Crystal record: ZrTa2NbN4 (R3m)

This crystal was modelled from TiTa2NbN4 (R3m; itself made from NbN by substitution) by replacing Ti by Zr.

Structure relaxed by PBE in a DFT program. Relaxed separately: the machine-learned potential PET-OMat-S.

Computing times, on virtual CPUs of a shared Intel Xeon (Granite Rapids) server
Method | k-points | One run
PBE | 15×15×15 | 3.1 min on 2 CPUs
PET-OMat-S | n/a | under 1 s on 1 CPU
One run is the wall time to compute the 8-atom cell from scratch, at fixed geometry with those k-points, plus any analysis of its bands, orbitals and charges, which differs between methods.

A machine-learned potential finds that this structure, once disturbed, distorts and gains at least 46 meV per atom. The density of states is a broadened average over interpolated bands, and can be 20% or more from the value at the Fermi level itself. In a related crystal, the density of states at E_F still moved on a denser k-mesh.

Formation energy (eV/atom): PBE gives −1.102, PET-OMat-S gives −1.147
Volume per atom (Å³): PBE gives 11.09, PET-OMat-S gives 11.19
Bulk modulus (GPa): PET-OMat-S gives 281
Density of states at E_F (states/eV per atom): PBE gives 0.38

It has no band gap in PBE, and the states at the Fermi level are mainly Ta d and Nb d.

At 0 K, PET-OMat-S finds it unstable, with imaginary vibration in a supercell of 32 atoms (down to 202i cm⁻¹).

The crystal is trigonal (R3m). Its primitive cell in fractional coordinates:
a, b, c = 3.162, 3.162, 10.407 Å; α, β, γ = 98.74°, 90°, 120°
N 0.9967 0.9935 0.9902
N 0.7521 0.5041 0.2562
N 0.5028 0.0056 0.5085
N 0.2487 0.4975 0.7462
Zr 0.3752 0.7504 0.1256
Nb 0.1261 0.2523 0.3784
Ta 0.875 0.7501 0.6251
Ta 0.6233 0.2465 0.8698